Au5Pt3 (P4/mmm)

Au5Pt3 was modelled from Ir5Rh3 (P4/mmm) by replacing Rh by Pt, then replacing Ir by Au.

Method
r2SCAN: meta-GGA DFT, gave the structure
HSE06: hybrid DFT, relaxed for itself
PBEsol: plane-wave DFT, relaxed for itself
MACE-MPA-0: machine-learned potential, relaxed for itself

Computing times, on virtual CPUs of a shared Intel Xeon server
Method | k-points | One run
r2SCAN | 13×13×2 | 1.7 min on 1 CPU
PBEsol | 13×13×2 | 46 s on 1 CPU
r2SCAN (second run) | 13×13×2 | 44 s on 1 CPU
HSE06 | 11×11×2 | 42 s on 6 CPUs
MACE-MPA-0 | n/a | under 1 s on 1 CPU
One run is the wall time to compute the 8-atom cell from scratch, at fixed geometry with those k-points, plus any analysis of its bands, orbitals and charges, which differs between methods.

HSE06 tends to make a metal's bands too wide and its moments too large, so a GGA is often nearer to measurement. The density of states is a broadened average over interpolated bands, and can be 20% or more from the value at the Fermi level itself.

Structure
The crystal is tetragonal, P4/mmm (No. 123), with a = 2.851 Å, c = 16.328 Å. Its sites are Pt 1a (0, 0, 0), 2h (1/2, 1/2, 0.3764); Au 1b (0, 0, 1/2), 2g (0, 0, 0.2531), 2h (1/2, 1/2, 0.1234).

Properties
Property | r2SCAN | HSE06 | PBEsol | MACE-MPA-0
Formation energy (eV/atom) | 0.039 | 0.024 | 0.043 | 0.048
Volume per atom (Å³) | 16.60 | 16.55 | 16.20 | 17.08
Bulk modulus (GPa) | n/a | n/a | 214 | 165
Density of states at E_F (states/eV per atom) | 0.46 | 0.34 | 0.52 | n/a
Shear modulus (GPa) | n/a | n/a | 39 | 34
Debye temperature from elasticity (K) | n/a | n/a | 186 | 175
Highest phonon at Γ (cm⁻¹) | 164 | 165 | 173 | 144

It has no band gap in r2SCAN, and the states at the Fermi level are mainly Pt d and Au d. It has none in HSE06 either.

Stability
At 0 K, r2SCAN finds no imaginary vibration at the zone centre. In r2SCAN it is unstable against its elements.